Computed properties of NbPt2Se6 (C2/m)

This crystal was derived from NbPt2S6 (C2/m; itself made from PtS2 by substitution) by replacing S by Se.

Method
PBE+D3(BJ): plane-wave DFT (VASP), gave the structure

Computing times, on virtual CPUs of a shared server
Method | k-points | One run
PBE+D3(BJ) (VASP) | 9×9×4 | 5.3 min on 2 CPUs
One run is the wall time to compute the 9-atom cell from scratch, at fixed geometry with those k-points, plus any analysis of its bands, orbitals and charges, which differs between methods.

A machine-learned potential finds that this structure, once disturbed, distorts and gains at least 70 meV per atom. The density of states is a broadened average over interpolated bands, and can be 20% or more from the value at the Fermi level itself.

Properties
Method | Formation energy (eV/atom) | Volume per atom (Å³) | Density of states at E_F (states/eV per atom)
PBE+D3(BJ) | −0.404 | 21.23 | 0.61

It has no band gap in PBE+D3(BJ), and the states at the Fermi level are mainly Nb d, Pt d and Se p. The tight-binding model GFN1-xTB has no result, as it relaxes the crystal to another structure.

Structure
The crystal is monoclinic (C2/m). Its primitive cell in extended XYZ format, in Å:
9
Lattice="6.3885 -1.8295 0.0311 6.3885 1.8295 0.0311 -1.909 0 8.166" pbc="T T T"
Se 4.764 0 5.641
Se 1.301 0 5.187
Se 9.567 0 3.041
Se 6.104 0 2.588
Se 1.852 0 0.113
Se 9.016 0 8.115
Nb 6.389 0 0.031
Pt 9.383 0 5.568
Pt 1.485 0 2.66